Relaxed structures: Zr2Nb4C3N3

Biaxial strain was applied to Zr2Nb4C3N3 in the (10-10) plane. Positive strain is tensile. The atoms and the rest of the lattice relaxed, so that the only stress is the imposed one.

Zr2Nb4C3N3 (P3m1), -2.4% biaxial strain in the (10-10) plane, relaxed in PBE (GPAW):
{"group": "Cm", "cell": {"a": 5.459, "b": 3.031, "c": 15.977, "beta": 90.02}, "sites": [["C", "2a", 0.0014, 0, 0.0009], ["C", "2a", 0.4999, 0.5, 0.6637], ["C", "2a", 0.5, 0.5, 0.5026], ["N", "2a", 0.0009, 0, 0.8372], ["N", "2a", 0.4989, 0.5, 0.3278], ["N", "2a", 0.4994, 0.5, 0.1674], ["Nb", "2a", 0.166, 0.5, 0.249], ["Nb", "2a", 0.1672, 0.5, 0.5839], ["Nb", "2a", 0.1688, 0.5, 0.9187], ["Nb", "2a", 0.3329, 0, 0.0808], ["Zr", "2a", 0.332, 0, 0.42], ["Zr", "2a", 0.3325, 0, 0.7479]]}

Zr2Nb4C3N3 (P3m1), -1.2% biaxial strain in the (10-10) plane, relaxed in PBE (GPAW):
{"group": "Cm", "cell": {"a": 5.418, "b": 3.069, "c": 16.173, "beta": 90.01}, "sites": [["C", "2a", 0, 0, 0.5026], ["C", "2a", 0.0001, 0, 0.6637], ["C", "2a", 0.0008, 0, 0.0009], ["N", "2a", 0.0004, 0, 0.8372], ["N", "2a", 0.4993, 0.5, 0.3278], ["N", "2a", 0.4997, 0.5, 0.1674], ["Nb", "2a", 0.1661, 0.5, 0.249], ["Nb", "2a", 0.1669, 0.5, 0.5839], ["Nb", "2a", 0.1676, 0.5, 0.9189], ["Nb", "2a", 0.3334, 0, 0.0806], ["Zr", "2a", 0.3328, 0, 0.4202], ["Zr", "2a", 0.3331, 0, 0.7478]]}

Zr2Nb4C3N3 (P3m1), +1.2% biaxial strain in the (10-10) plane, relaxed in PBE (GPAW):
{"group": "Cm", "cell": {"a": 5.342, "b": 3.143, "c": 16.566, "beta": 90.01}, "sites": [["C", "2a", 0.0002, 0, 0.5027], ["C", "2a", 0.0002, 0, 0.6636], ["C", "2a", 0.0009, 0, 0.0009], ["N", "2a", 0.0002, 0, 0.8374], ["N", "2a", 0.4989, 0.5, 0.3276], ["N", "2a", 0.4995, 0.5, 0.1674], ["Nb", "2a", 0.1674, 0.5, 0.0803], ["Nb", "2a", 0.3321, 0, 0.2492], ["Nb", "2a", 0.3335, 0, 0.5839], ["Nb", "2a", 0.3339, 0, 0.9191], ["Zr", "2a", 0.1664, 0.5, 0.4206], ["Zr", "2a", 0.1668, 0.5, 0.7473]]}

Zr2Nb4C3N3 (P3m1), +2.4% biaxial strain in the (10-10) plane, relaxed in PBE (GPAW):
{"group": "Cm", "cell": {"a": 5.306, "b": 3.181, "c": 16.763, "beta": 90.04}, "sites": [["C", "2a", 0.0007, 0, 0.5027], ["C", "2a", 0.0008, 0, 0.6637], ["C", "2a", 0.0016, 0, 0.001], ["N", "2a", 0.0003, 0, 0.8376], ["N", "2a", 0.4976, 0.5, 0.3274], ["N", "2a", 0.4987, 0.5, 0.1674], ["Nb", "2a", 0.1682, 0.5, 0.0802], ["Nb", "2a", 0.3305, 0, 0.2492], ["Nb", "2a", 0.3338, 0, 0.5839], ["Nb", "2a", 0.3339, 0, 0.9192], ["Zr", "2a", 0.1665, 0.5, 0.4208], ["Zr", "2a", 0.1674, 0.5, 0.747]]}

Zr2Nb4C3N3 (P3m1), +2.4% biaxial strain in the (10-10) plane, other dimensions held, relaxed in PBE (GPAW):
{"group": "Cm", "cell": {"a": 5.38, "b": 3.181, "c": 16.763, "beta": 90.0}, "sites": [["C", "2a", 0.0005, 0, 0.5028], ["C", "2a", 0.0006, 0, 0.6636], ["C", "2a", 0.0014, 0, 0.0009], ["N", "2a", 0.0001, 0, 0.8375], ["N", "2a", 0.4979, 0.5, 0.3274], ["N", "2a", 0.4989, 0.5, 0.1675], ["Nb", "2a", 0.1685, 0.5, 0.08], ["Nb", "2a", 0.3308, 0, 0.2492], ["Nb", "2a", 0.3335, 0, 0.9192], ["Nb", "2a", 0.3336, 0, 0.584], ["Zr", "2a", 0.1668, 0.5, 0.421], ["Zr", "2a", 0.1673, 0.5, 0.7469]]}
